Monoclinic NbW3 from first principles

This crystal was built from TaW3 (P2/m; itself made from W by substitution) by replacing Ta by Nb.

PBE: plane-wave DFT (VASP), gave the structure
SevenNet-0: machine-learned potential, relaxed for itself
r2SCAN+rVV10: meta-GGA DFT (VASP), relaxed for itself

Computing times, on virtual CPUs of a shared server
Method | k-points | One run
PBE (VASP) | 14×9×7 | 4.8 min on 1 CPU
r2SCAN+rVV10 (VASP) | 14×9×7 | 2.5 min on 4 CPUs
SevenNet-0 | n/a | under 1 s on 1 CPU
One run is the wall time to compute the 4-atom cell from scratch, at fixed geometry with those k-points, plus any analysis of its bands, orbitals and charges, which differs between methods.

The density of states is a broadened average over interpolated bands, and can be 20% or more from the value at the Fermi level itself. The Fermi velocity is from interpolated bands, which at times puts it 10 to 20% too low.

Property | Method and value
Formation energy (eV/atom) | PBE gives −0.062, SevenNet-0 gives −0.145, r2SCAN+rVV10 gives −0.039
Volume per atom (Å³) | PBE gives 16.53, SevenNet-0 gives 16.62, r2SCAN+rVV10 gives 16.17
Bulk modulus (GPa) | SevenNet-0 gives 280
Density of states at E_F (states/eV per atom) | PBE gives 0.38, r2SCAN+rVV10 gives 0.35
Highest phonon at Γ (cm⁻¹) | PBE gives 241, SevenNet-0 gives 190
Mean Fermi velocity (10⁵ m/s) | PBE gives 7.6, r2SCAN+rVV10 gives 8.1

It has no band gap in PBE.

At 0 K, PBE finds no imaginary vibration at the zone centre.

{"space_group": "P2/m (No. 10)", "abc_angstrom": [2.777, 4.541, 5.324], "angles": [90, 100.08, 90], "sites": [["Nb", "1f", 0, 0.5, 0.5], ["W", "2m", 0.2514, 0, 0.2484], ["W", "1e", 0.5, 0.5, 0]]}